Relaxed structures: Ag

The crystal structure of Ag was changed from fcc to hcp, P63/mmc or bcc. The composition was held, and the atoms and the lattice relaxed within each structure's symmetry.

Ag (P63/mmc), started as hcp, relaxed in optB86b-vdW (VASP):
{"group": "P6_3/mmc", "cell": {"a": 2.898, "c": 4.721}, "sites": [["Ag", "2c", "1/3", "2/3", 0.25]]}

Ag (Im-3m), unstable to distortion according to a learned potential, relaxed in optB86b-vdW (VASP):
{"group": "Im-3m", "cell": {"a": 3.256}, "sites": [["Ag", "2a", 0, 0, 0]]}

Ag (Im-3m), unstable to distortion according to a learned potential, relaxed in PBE (SIESTA):
{"group": "Im-3m", "cell": {"a": 3.312}, "sites": [["Ag", "2a", 0, 0, 0]]}
